Relaxed structures: LaAu

The outermost plane of Au on both faces of a (001) film of LaAu was replaced by Si, Cu or Ag. The film has 12 atoms in its cell. They relaxed, at the in-plane lattice that an earlier step gave it.

A (001) film of LaAu, about 9 Å thick, relaxed in PBEsol:
12
Lattice="7.4823 0 0 0 4.795 0 0 0 20.6431" pbc="T T F"
La 2.071 3.596 6.584
Au 0.329 1.199 6.787
La 5.006 1.199 8.147
Au 6.987 3.596 8.244
Au 3.368 3.596 9.368
La 1.419 1.199 9.518
La 6.063 3.596 11.125
Au 4.114 1.199 11.275
Au 0.495 1.199 12.399
La 2.477 3.596 12.496
Au 7.154 3.596 13.856
La 5.411 1.199 14.059

A (001) film of LaAu, about 9 Å thick, relaxed in r2SCAN:
12
Lattice="7.4823 0 0 0 4.795 0 0 0 20.6431" pbc="T T F"
La 2.092 3.596 6.451
Au 0.329 1.199 6.674
La 5.015 1.199 8.073
Au 7.017 3.596 8.261
Au 3.392 3.596 9.313
La 1.431 1.199 9.456
La 6.051 3.596 11.188
Au 4.091 1.199 11.33
Au 0.466 1.199 12.382
La 2.468 3.596 12.57
Au 7.153 3.596 13.969
La 5.39 1.199 14.192

A (001) film of LaAu, about 9 Å thick, with Si for the outermost Au, relaxed in PBEsol:
12
Lattice="7.4823 0 0 0 4.795 0 0 0 20.475" pbc="T T F"
La 1.947 3.596 6.435
Si 0.218 1.199 6.646
Au 6.952 3.596 7.988
La 4.988 1.199 8.096
Au 3.363 3.596 9.335
La 1.375 1.199 9.474
La 6.107 3.596 11.001
Au 4.119 1.199 11.14
La 2.494 3.596 12.379
Au 0.531 1.199 12.487
Si 7.264 3.596 13.829
La 5.535 1.199 14.04

A (001) film of LaAu, about 9 Å thick, with Si for the outermost Au, relaxed in r2SCAN:
12
Lattice="7.4823 0 0 0 4.795 0 0 0 20.475" pbc="T T F"
La 1.901 3.596 6.213
Si 0.233 1.199 6.503
La 5.028 1.199 8.036
Au 7.013 3.596 8.105
Au 3.385 3.596 9.266
La 1.408 1.199 9.357
La 6.075 3.596 11.118
Au 4.098 1.199 11.209
Au 0.469 1.199 12.37
La 2.454 3.596 12.439
Si 7.249 3.596 13.972
La 5.581 1.199 14.262

A (001) film of LaAu, about 9 Å thick, with Cu for the outermost Au, relaxed in PBEsol:
12
Lattice="7.4823 0 0 0 4.795 0 0 0 20.475" pbc="T T F"
La 1.958 3.596 6.617
Cu 0.24 1.199 6.992
Au 6.914 3.596 8.045
La 4.921 1.199 8.051
Au 3.345 3.596 9.314
La 1.409 1.199 9.51
La 6.074 3.596 10.965
Au 4.137 1.199 11.161
Au 0.568 1.199 12.43
La 2.561 3.596 12.424
Cu 7.242 3.596 13.483
La 5.525 1.199 13.858

A (001) film of LaAu, about 9 Å thick, with Cu for the outermost Au, relaxed in r2SCAN:
12
Lattice="7.4823 0 0 0 4.795 0 0 0 20.475" pbc="T T F"
La 1.958 3.596 6.493
Cu 0.249 1.199 6.907
La 4.931 1.199 7.984
Au 6.945 3.596 8.049
Au 3.359 3.596 9.265
La 1.424 1.199 9.462
La 6.059 3.596 11.013
Au 4.123 1.199 11.21
Au 0.538 1.199 12.426
La 2.551 3.596 12.491
Cu 7.233 3.596 13.568
La 5.524 1.199 13.982

A (001) film of LaAu, about 9 Å thick, with Ag for the outermost Au, relaxed in PBEsol:
12
Lattice="7.4823 0 0 0 4.795 0 0 0 20.475" pbc="T T F"
Ag 0.238 1.199 6.616
La 2.16 3.596 6.568
La 4.979 1.199 8.12
Au 7.019 3.596 8.081
Au 3.354 3.596 9.316
La 1.37 1.199 9.448
La 6.112 3.596 11.027
Au 4.129 1.199 11.159
Au 0.463 1.199 12.394
La 2.503 3.596 12.355
La 5.322 1.199 13.907
Ag 7.244 3.596 13.859

A (001) film of LaAu, about 9 Å thick, with Ag for the outermost Au, relaxed in r2SCAN:
12
Lattice="7.4823 0 0 0 4.795 0 0 0 20.475" pbc="T T F"
La 2.188 3.596 6.449
Ag 0.22 1.199 6.497
La 4.978 1.199 8.073
Au 7.038 3.596 8.063
Au 3.356 3.596 9.271
La 1.376 1.199 9.392
La 6.106 3.596 11.083
Au 4.126 1.199 11.204
Au 0.444 1.199 12.412
La 2.505 3.596 12.402
La 5.294 1.199 14.026
Ag 7.262 3.596 13.978
